Relaxed structures: Cu2ZnSnSe3Te

Biaxial strain was applied to Cu2ZnSnSe3Te in the (001) plane. Positive strain is tensile. Indices refer to the conventional cell of the ordered crystal (Cm). On the tetragonal axes of the simpler crystal in which Se and Te aren't told apart, (001) is of the type {001}. The atoms and the rest of the lattice relaxed, so that the only stress is the imposed one.

Cu2ZnSnSe3Te (Cm), -2.4% biaxial strain in the (001) plane, relaxed in r2SCAN:
{"group": "Cm", "cell": {"a": 8.035, "b": 7.974, "c": 7.195, "beta": 123.81}, "sites": [["Cu", "4b", 0.0009, 0.2352, 0.001], ["Se", "2a", 0.3637, 0.5, 0.7509], ["Se", "4b", 0.3615, 0.2417, 0.2212], ["Sn", "2a", 0.4834, 0.5, 0.4845], ["Te", "2a", 0.3941, 0, 0.7642], ["Zn", "2a", 0.4983, 0, 0.4784]]}

Cu2ZnSnSe3Te (Cm), -2.4% biaxial strain in the (001) plane, relaxed in PBEsol:
{"group": "Cm", "cell": {"a": 7.979, "b": 7.941, "c": 7.138, "beta": 123.87}, "sites": [["Cu", "4b", 0.4987, 0.2649, 0.9991], ["Se", "2a", 0.1364, 0, 0.2446], ["Se", "4b", 0.1397, 0.26, 0.7822], ["Sn", "2a", 0.0174, 0, 0.5155], ["Te", "2a", 0.1031, 0.5, 0.2328], ["Zn", "2a", 0.0021, 0.5, 0.5222]]}

Cu2ZnSnSe3Te (Cm), -2.4% biaxial strain in the (001) plane, relaxed in HSE06:
{"group": "Cm", "cell": {"a": 8.074, "b": 7.99, "c": 7.23, "beta": 123.72}, "sites": [["Cu", "4b", 0.0007, 0.2349, 0.0013], ["Se", "2a", 0.3633, 0.5, 0.7445], ["Se", "4b", 0.363, 0.2446, 0.2254], ["Sn", "2a", 0.485, 0.5, 0.4851], ["Te", "2a", 0.3904, 0, 0.761], ["Zn", "2a", 0.4983, 0, 0.4784]]}

Cu2ZnSnSe3Te (Cm), -1.2% biaxial strain in the (001) plane, relaxed in r2SCAN:
{"group": "Cm", "cell": {"a": 8.134, "b": 8.072, "c": 7.152, "beta": 124.5}, "sites": [["Cu", "4b", 0.0011, 0.2358, 0.001], ["Se", "2a", 0.3646, 0.5, 0.7521], ["Se", "4b", 0.3612, 0.242, 0.2204], ["Sn", "2a", 0.483, 0.5, 0.4844], ["Te", "2a", 0.3936, 0, 0.7646], ["Zn", "2a", 0.4985, 0, 0.4784]]}

Cu2ZnSnSe3Te (Cm), -1.2% biaxial strain in the (001) plane, relaxed in PBEsol:
{"group": "Cm", "cell": {"a": 8.078, "b": 8.038, "c": 7.092, "beta": 124.59}, "sites": [["Cu", "4b", 0.0011, 0.2358, 0.0009], ["Se", "2a", 0.365, 0.5, 0.7568], ["Se", "4b", 0.3596, 0.2404, 0.2169], ["Sn", "2a", 0.4826, 0.5, 0.4844], ["Te", "2a", 0.3968, 0, 0.7677], ["Zn", "2a", 0.4985, 0, 0.4778]]}

Cu2ZnSnSe3Te (Cm), -1.2% biaxial strain in the (001) plane, relaxed in HSE06:
{"group": "Cm", "cell": {"a": 8.174, "b": 8.088, "c": 7.19, "beta": 124.4}, "sites": [["Cu", "4b", 0.4992, 0.2645, 0.9988], ["Se", "2a", 0.1357, 0, 0.2543], ["Se", "4b", 0.1374, 0.2549, 0.7753], ["Sn", "2a", 0.0153, 0, 0.515], ["Te", "2a", 0.1101, 0.5, 0.2386], ["Zn", "2a", 0.0015, 0.5, 0.5216]]}

Cu2ZnSnSe3Te (Cm), +1.2% biaxial strain in the (001) plane, relaxed in r2SCAN:
{"group": "Cm", "cell": {"a": 8.331, "b": 8.268, "c": 7.071, "beta": 125.92}, "sites": [["Cu", "4b", 0.001, 0.237, 0.0008], ["Se", "2a", 0.3667, 0.5, 0.7545], ["Se", "4b", 0.3604, 0.2428, 0.219], ["Sn", "2a", 0.4826, 0.5, 0.4842], ["Te", "2a", 0.3933, 0, 0.7657], ["Zn", "2a", 0.499, 0, 0.4784]]}

Cu2ZnSnSe3Te (Cm), +1.2% biaxial strain in the (001) plane, relaxed in PBEsol:
{"group": "Cm", "cell": {"a": 8.274, "b": 8.234, "c": 7.004, "beta": 126.04}, "sites": [["Cu", "4b", 0.0012, 0.2369, 0.0008], ["Se", "2a", 0.367, 0.5, 0.7595], ["Se", "4b", 0.3588, 0.241, 0.2152], ["Sn", "2a", 0.4819, 0.5, 0.4841], ["Te", "2a", 0.3964, 0, 0.769], ["Zn", "2a", 0.4989, 0, 0.4777]]}

Cu2ZnSnSe3Te (Cm), +1.2% biaxial strain in the (001) plane, relaxed in HSE06:
{"group": "Cm", "cell": {"a": 8.372, "b": 8.285, "c": 7.112, "beta": 125.79}, "sites": [["Cu", "4b", 0.0008, 0.2366, 0.001], ["Se", "2a", 0.3665, 0.5, 0.7477], ["Se", "4b", 0.3619, 0.2461, 0.2234], ["Sn", "2a", 0.4842, 0.5, 0.4848], ["Te", "2a", 0.3892, 0, 0.7625], ["Zn", "2a", 0.499, 0, 0.4786]]}

Cu2ZnSnSe3Te (Cm), +2.4% biaxial strain in the (001) plane, relaxed in r2SCAN:
{"group": "Cm", "cell": {"a": 8.43, "b": 8.366, "c": 7.03, "beta": 126.65}, "sites": [["Cu", "4b", 0.4991, 0.2625, 0.9993], ["Se", "2a", 0.1323, 0, 0.2442], ["Se", "4b", 0.14, 0.2569, 0.7818], ["Sn", "2a", 0.0176, 0, 0.5159], ["Te", "2a", 0.1068, 0.5, 0.2336], ["Zn", "2a", 0.0007, 0.5, 0.5216]]}

Cu2ZnSnSe3Te (Cm), +2.4% biaxial strain in the (001) plane, relaxed in PBEsol:
{"group": "Cm", "cell": {"a": 8.372, "b": 8.331, "c": 6.96, "beta": 126.8}, "sites": [["Cu", "4b", 0.0012, 0.2374, 0.0007], ["Se", "2a", 0.3681, 0.5, 0.761], ["Se", "4b", 0.3583, 0.2412, 0.2143], ["Sn", "2a", 0.4817, 0.5, 0.4839], ["Te", "2a", 0.3964, 0, 0.7699], ["Zn", "2a", 0.4991, 0, 0.4776]]}

Cu2ZnSnSe3Te (Cm), +2.4% biaxial strain in the (001) plane, relaxed in HSE06:
{"group": "Cm", "cell": {"a": 8.472, "b": 8.383, "c": 7.074, "beta": 126.51}, "sites": [["Cu", "4b", 0.4992, 0.2629, 0.9992], ["Se", "2a", 0.1325, 0, 0.2513], ["Se", "4b", 0.1384, 0.2534, 0.7773], ["Sn", "2a", 0.016, 0, 0.5154], ["Te", "2a", 0.1111, 0.5, 0.2368], ["Zn", "2a", 0.0008, 0.5, 0.5212]]}

Cu2ZnSnSe3Te (Cm), +2.4% biaxial strain in the (001) plane, other dimensions held, relaxed in r2SCAN:
{"group": "Cm", "cell": {"a": 8.43, "b": 8.366, "c": 7.17, "beta": 125.85}, "sites": [["Cu", "4b", 0.0004, 0.2375, 0.0001], ["Se", "2a", 0.3675, 0.5, 0.7539], ["Se", "4b", 0.3608, 0.2435, 0.22], ["Sn", "2a", 0.4827, 0.5, 0.484], ["Te", "2a", 0.3923, 0, 0.7651], ["Zn", "2a", 0.4995, 0, 0.4792]]}

Cu2ZnSnSe3Te (Cm), +2.4% biaxial strain in the (001) plane, other dimensions held, relaxed in PBEsol:
{"group": "Cm", "cell": {"a": 8.372, "b": 8.331, "c": 7.105, "beta": 125.95}, "sites": [["Cu", "4b", 0.4994, 0.2627, 0.9998], ["Se", "2a", 0.132, 0, 0.2407], ["Se", "4b", 0.141, 0.2584, 0.7842], ["Sn", "2a", 0.0179, 0, 0.5161], ["Te", "2a", 0.1043, 0.5, 0.2312], ["Zn", "2a", 0.0007, 0.5, 0.5216]]}

Cu2ZnSnSe3Te (Cm), +2.4% biaxial strain in the (001) plane, other dimensions held, relaxed in HSE06:
{"group": "Cm", "cell": {"a": 8.472, "b": 8.383, "c": 7.208, "beta": 125.73}, "sites": [["Cu", "4b", 0.4998, 0.2626, 0.9997], ["Se", "2a", 0.1329, 0, 0.2536], ["Se", "4b", 0.1373, 0.253, 0.7749], ["Sn", "2a", 0.0158, 0, 0.5155], ["Te", "2a", 0.1124, 0.5, 0.2388], ["Zn", "2a", 0.0004, 0.5, 0.5204]]}
